Relaxed structures: AuAg2In

In AuAg2In, every Ag atom was replaced by Cu or Pd. Each began in the structure of AuAg2In, and the atoms and the lattice relaxed within its symmetry.

AuAg2In (P-3m1), relaxed in PBE (Quantum ESPRESSO):
{"group": "P-3m1", "cell": {"a": 3.081, "c": 9.38}, "sites": [["Ag", "2d", "1/3", "2/3", 0.2572], ["Au", "1b", 0, 0, 0.5], ["In", "1a", 0, 0, 0]]}

AuCu2In (P-3m1), unstable to distortion according to a learned potential, relaxed in PBE (Quantum ESPRESSO):
{"group": "P-3m1", "cell": {"a": 3.037, "c": 8.345}, "sites": [["Au", "1b", 0, 0, 0.5], ["Cu", "2d", "1/3", "2/3", 0.257], ["In", "1a", 0, 0, 0]]}

AuPd2In (P-3m1), relaxed in PBE (Quantum ESPRESSO):
{"group": "P-3m1", "cell": {"a": 3.069, "c": 8.658}, "sites": [["Au", "1b", 0, 0, 0.5], ["In", "1a", 0, 0, 0], ["Pd", "2d", "1/3", "2/3", 0.2431]]}

AuPd2In (P-3m1), relaxed in r2SCAN (our DFT code):
{"group": "P-3m1", "cell": {"a": 3.053, "c": 8.55}, "sites": [["Au", "1b", 0, 0, 0.5], ["In", "1a", 0, 0, 0], ["Pd", "2d", "1/3", "2/3", 0.2429]]}

AuPd2In (P-3m1), held on the lattice of AuAg2In, relaxed in PBEsol (our DFT code):
{"group": "P-3m1", "cell": {"a": 3.019, "c": 9.233}, "sites": [["Au", "1b", 0, 0, 0.5], ["In", "1a", 0, 0, 0], ["Pd", "2d", "1/3", "2/3", 0.2411]]}

AuPd2In (P-3m1), held on the lattice of AuAg2In, relaxed in PBE (Quantum ESPRESSO):
{"group": "P-3m1", "cell": {"a": 3.081, "c": 9.38}, "sites": [["Au", "1b", 0, 0, 0.5], ["In", "1a", 0, 0, 0], ["Pd", "2d", "1/3", "2/3", 0.2385]]}
